Orthorhombic MgPdO2 from first principles

This crystal was built from CdPdO2 (P21/c; itself made from AgO by substitution) by replacing Cd by Mg.

The geometry is from PBE (VASP, 520 eV cutoff) under symmetry constraints. Single-point runs followed with the hybrid HSE06@PBE (GPAW). Values from the machine-learned potential SevenNet-0 follow a separate relaxation.

Computing times, on virtual CPUs of a shared server
Method | k-points | One run
PBE (VASP) | 5×5×4 | not given
HSE06@PBE (GPAW) | 3×3×3 | 2.4 min on 2 CPUs
SevenNet-0 | n/a | under 1 s on 1 CPU
One run is the wall time to compute the 8-atom cell from scratch, at fixed geometry with those k-points, plus any analysis of its bands, orbitals and charges, which differs between methods.

The HSE06@PBE k-mesh misses a band edge, which was reached by a step of 0.45 eV along the PBE bands. In PBE, the conduction edge lies off the points of symmetry and was only roughly located, which at times puts the electron mass 10% or more off.

{"space_group": "Pmna (No. 53)", "abc_angstrom": [5.403, 4.18, 4.39], "angles": [90, 90, 90], "sites": [["O", "4g", 0.25, 0.7464, 0.25], ["Pd", "2a", 0, 0, 0], ["Mg", "2c", 0, 0.5, 0.5]]}

Mg has 4 O at 2.02 Å; Pd has 4 O at 2.04 Å.

Property | Method and value
Band gap (eV) | PBE gives 0.89, HSE06@PBE gives 2.64
Formation energy (eV/atom) | PBE gives −1.510, SevenNet-0 gives −1.494
Volume per atom (Å³) | PBE gives 12.39, SevenNet-0 gives 12.53
Bulk modulus (GPa) | PBE gives 133, SevenNet-0 gives 120
Harmonic-mean electron mass (m_e) | PBE gives 0.448
Harmonic-mean hole mass (m_e) | PBE gives 1.94
Shear modulus (GPa) | PBE gives 35, SevenNet-0 gives 30
Debye temperature from elasticity (K) | PBE gives 368, SevenNet-0 gives 340
Highest TO phonon at Γ (cm⁻¹) | PBE gives 607, SevenNet-0 gives 562

In PBE the gap is indirect; the valence edge is mainly Pd d and O p; the conduction edge is mainly Pd d.

At 0 K, PBE finds no imaginary vibration at the zone centre.